Relaxed structures: EuPd5

Biaxial strain was applied to EuPd5 in the (0001) plane. Positive strain is tensile. The atoms and the rest of the lattice relaxed, so that the only stress is the imposed one.

EuPd5 (P6/mmm), spin-polarized, relaxed in PBEsol (VASP):
{"group": "P6/mmm", "cell": {"a": 5.287, "c": 4.379}, "sites": [["Eu", "1a", 0, 0, 0], ["Pd", "2c", "1/3", "2/3", 0], ["Pd", "3g", 0, 0.5, 0.5]]}

EuPd5 (P6/mmm), -0.5% biaxial strain in the (0001) plane, spin-polarized, relaxed in PBEsol (VASP):
{"group": "P6/mmm", "cell": {"a": 5.26, "c": 4.397}, "sites": [["Eu", "1a", 0, 0, 0], ["Pd", "2c", "1/3", "2/3", 0], ["Pd", "3g", 0, 0.5, 0.5]]}

EuPd5 (P6/mmm), +0.5% biaxial strain in the (0001) plane, spin-polarized, relaxed in PBEsol (VASP):
{"group": "P6/mmm", "cell": {"a": 5.313, "c": 4.362}, "sites": [["Eu", "1a", 0, 0, 0], ["Pd", "2c", "1/3", "2/3", 0], ["Pd", "3g", 0, 0.5, 0.5]]}

EuPd5 (P6/mmm), +1% biaxial strain in the (0001) plane, spin-polarized, relaxed in PBEsol (VASP):
{"group": "P6/mmm", "cell": {"a": 5.339, "c": 4.345}, "sites": [["Eu", "1a", 0, 0, 0], ["Pd", "2c", "1/3", "2/3", 0], ["Pd", "3g", 0, 0.5, 0.5]]}

EuPd5 (P6/mmm), +1% biaxial strain in the (0001) plane, other dimensions held, spin-polarized, relaxed in PBEsol (VASP):
{"group": "P6/mmm", "cell": {"a": 5.339, "c": 4.379}, "sites": [["Eu", "1a", 0, 0, 0], ["Pd", "2c", "1/3", "2/3", 0], ["Pd", "3g", 0, 0.5, 0.5]]}
